Magnetic moments of PtFeGe2O6 (Cmmm)

The starting structure is that of MgPt3O6 (Cmmm), with Mg replaced by Fe, and the Pt on one of its sites replaced by Ge.

Method
VASP relaxed the atoms and the lattice in PBE+U, with PBE PAW potentials (O, Fe_pv, Ge_d, Pt), a 520 eV cutoff, Gaussian smearing of 0.05 eV, U = 5.3 eV on Fe d and 4×4×4 k-points along the computed cell's own vectors. r2SCAN was run once at that geometry, with no U, from the same starting spins. The spins are collinear and spin–orbit coupling is left out, so no moment has an orbital part. An atom's moment is the part within a sphere round it, so the atoms' moments needn't add up to the cell's. In a test, such moments on V to Ni lay typically 0.2 to 0.4 μB from measured ordered moments. In a test, a search of spin orders like the one below ended with antiparallel spins for three in four known antiferromagnets, and with parallel ones for seven in eight ferromagnets.

Computing times, on virtual CPUs of a shared Intel Xeon server
Method | k-points | Work | Runs | Total CPU time
PBE+U (VASP) | 4×4×4 | 1 cell of 20 atoms, relaxed | 10 | 3.8 h
r2SCAN (VASP) | 4×4×4 | 1 cell of 20 atoms, fixed geometry | 1 | 41 min
A total includes any relaxation, mostly from another method's geometry, and further runs for band edges, spin states, other properties or references, whose cells and meshes can differ.

In a metal, r2SCAN tends to overstate moments. The PBE+U formation energy is against the pure elements, each relaxed by the same method but with no U on Fe. It includes the fitted corrections of Wang et al. (2021) that the Materials Project uses: −0.687 eV for each O and −2.256 eV for each Fe. In a test on known compounds, such values lay typically 0.05 eV per atom from measured enthalpies, and over 0.18 in one case of ten. It doesn't show whether the crystal is stable against other compounds.

Results
Property | Method and value
Net spin moment of the 20-atom cell | PBE+U gives 0.00 μB, r2SCAN gives 0.00 μB
Formation energy | PBE+U gives −1.649 eV/atom
Volume | PBE+U gives 10.83 Å³ per atom

In PBE+U the state given has antiparallel spins that cancel, and no gap or one of under 0.1 eV. Its spins started with sizes of 5 μB on Fe. The cell was doubled to hold this order. The crystal was first relaxed from a start with parallel spins, and two other patterns of signs were then tried at that geometry. The lower lay 11 meV per atom of Fe below the first state, so it was relaxed in its turn and is the one given. The first had parallel spins, with a net moment of 7.94 μB for this cell. An order that wasn't tried may lie lower. The relaxation kept the symmetry of the atoms and their starting spins. Any distortions of under 0.02 Å were then averaged out.

Structure
The crystal is orthorhombic (Cmmm). Its 20-atom cell in fractional coordinates:
a, b, c = 5.973, 6.863, 6.863 Å; α, β, γ = 116.29°, 64.21°, 115.79°
O 0.1314 0.3375 0.0747
O 0.8686 0.6625 0.9253
O 0.8686 0.0747 0.3375
O 0.1314 0.9253 0.6625
O 0.0827 0.3327 0.6673
O 0.4173 0.6673 0.3327
O 0.6314 0.3375 0.0747
O 0.3686 0.6625 0.9253
O 0.3686 0.0747 0.3375
O 0.6314 0.9253 0.6625
O 0.5827 0.3327 0.6673
O 0.9173 0.6673 0.3327
Fe 0 0.5 0.5
Fe 0.5 0.5 0.5
Ge 0.5 0 0.5
Ge 0 0.5 0
Ge 0 0 0.5
Ge 0.5 0.5 0
Pt 0 0 0
Pt 0.5 0 0

Spin moments in μB, in the same order of atoms:
PBE+U: 0.01 0.01 0.01 0.01 0.00 0.00 −0.01 −0.01 −0.01 −0.01 0.00 0.00 3.76 −3.76 0.00 0.00 0.00 0.00 0.00 0.00
r2SCAN: 0.02 0.02 0.02 0.02 0.00 0.00 −0.02 −0.02 −0.02 −0.02 0.00 0.00 3.64 −3.64 0.00 0.00 0.00 0.00 0.00 0.00